Relaxed structures: ScInGa4Al2N8

In ScInGa4Al2N8, every In atom was replaced by As, Y or Sb. Each began in the structure of ScInGa4Al2N8, and the atoms and the lattice relaxed within its symmetry.

ScInGa4Al2N8 (I-4m2), relaxed in PBE (VASP):
{"group": "I-4m2", "cell": {"a": 6.548, "c": 9.195}, "sites": [["Al", "4e", 0, 0, 0.2511], ["Ga", "8g", 0.2499, 0.2499, 0.5], ["In", "2c", 0, 0.5, 0.25], ["N", "8i", 0, 0.2295, 0.1213], ["N", "8i", 0, 0.2363, 0.6241], ["Sc", "2d", 0, 0.5, 0.75]]}

ScAsGa4Al2N8 (I-4m2), held on the lattice of ScInGa4Al2N8, relaxed in PBE (VASP):
{"group": "I-4m2", "cell": {"a": 6.548, "c": 9.195}, "sites": [["Al", "4e", 0, 0, 0.2523], ["As", "2c", 0, 0.5, 0.25], ["Ga", "8g", 0.2493, 0.2493, 0.5], ["N", "8i", 0, 0.2291, 0.1217], ["N", "8i", 0, 0.2363, 0.6239], ["Sc", "2d", 0, 0.5, 0.75]]}
